Relaxed structures: Hf4PdCd

A uniaxial stress strained Hf4PdCd along [010]. Positive strain is tensile. Indices refer to the conventional cell of the ordered crystal (C2/m). On the tetragonal axes of the simpler crystal in which Pd and Cd aren't told apart, [010] is of the type <100>. The atoms and the rest of the lattice relaxed, so that the only stress is the imposed one.

Hf4PdCd (C2/m), -1% uniaxial strain along [010], relaxed in PBE:
{"group": "C2/m", "cell": {"a": 12.339, "b": 3.21, "c": 6.5, "beta": 104.97}, "sites": [["Cd", "2a", 0, 0, 0], ["Hf", "4i", 0.1613, 0.5, 0.341], ["Hf", "4i", 0.1666, 0.5, 0.8256], ["Pd", "2c", 0, 0, 0.5]]}

Hf4PdCd (C2/m), -2% uniaxial strain along [010], relaxed in PBE:
{"group": "C2/m", "cell": {"a": 12.42, "b": 3.178, "c": 6.498, "beta": 104.9}, "sites": [["Cd", "2a", 0, 0, 0], ["Hf", "4i", 0.1615, 0.5, 0.341], ["Hf", "4i", 0.1666, 0.5, 0.8255], ["Pd", "2c", 0, 0, 0.5]]}

Hf4PdCd (C2/m), -3% uniaxial strain along [010], relaxed in PBE:
{"group": "C2/m", "cell": {"a": 12.5, "b": 3.146, "c": 6.495, "beta": 104.82}, "sites": [["Cd", "2a", 0, 0, 0], ["Hf", "4i", 0.1617, 0.5, 0.3411], ["Hf", "4i", 0.1666, 0.5, 0.8254], ["Pd", "2c", 0, 0, 0.5]]}

Hf4PdCd (C2/m), -3% uniaxial strain along [010], other dimensions held, relaxed in PBE:
{"group": "C2/m", "cell": {"a": 12.258, "b": 3.146, "c": 6.501, "beta": 105.04}, "sites": [["Cd", "2a", 0, 0, 0], ["Hf", "4i", 0.1611, 0.5, 0.341], ["Hf", "4i", 0.1664, 0.5, 0.8253], ["Pd", "2c", 0, 0, 0.5]]}
